Relaxed structures: Sn2S3Se

In Sn2S3Se, a fraction x of the S atoms was replaced by Te. Every composition used one cell of 6 atoms with 3 of these sites, and the atoms and the lattice relaxed.

Sn2S3Se (Cm), relaxed in PBE+D3(BJ) (GPAW):
{"group": "Cm", "cell": {"a": 13.366, "b": 3.706, "c": 6.411, "beta": 118.51}, "sites": [["S", "2a", 0.122, 0, 0.7882], ["S", "2a", 0.3728, 0, 0.7077], ["S", "2a", 0.3728, 0.5, 0.2055], ["Se", "2a", 0.1364, 0.5, 0.3027], ["Sn", "2a", 0.4977, 0, 0.4991], ["Sn", "2a", 0.4983, 0.5, 0.9968]]}

Sn2Te2SSe (Cm), relaxed in PBE+D3(BJ) (GPAW):
{"group": "Cm", "cell": {"a": 13.47, "b": 3.98, "c": 6.867, "beta": 118.44}, "sites": [["S", "2a", 0.3819, 0, 0.7245], ["Se", "2a", 0.1304, 0.5, 0.2971], ["Sn", "2a", 0.0025, 0, 0], ["Sn", "2a", 0.4926, 0, 0.4993], ["Te", "2a", 0.1525, 0, 0.7988], ["Te", "2a", 0.3401, 0.5, 0.1803]]}

Sn2Te3Se (Cm), relaxed in PBE+D3(BJ) (GPAW):
{"group": "Cm", "cell": {"a": 13.271, "b": 4.177, "c": 7.272, "beta": 121.44}, "sites": [["Se", "2a", 0.1387, 0.5, 0.3017], ["Sn", "2a", 0.0073, 0.5, 0.497], ["Sn", "2a", 0.4998, 0.5, 0.0065], ["Te", "2a", 0.1609, 0, 0.8245], ["Te", "2a", 0.3462, 0.5, 0.1902], ["Te", "2a", 0.3471, 0, 0.6802]]}
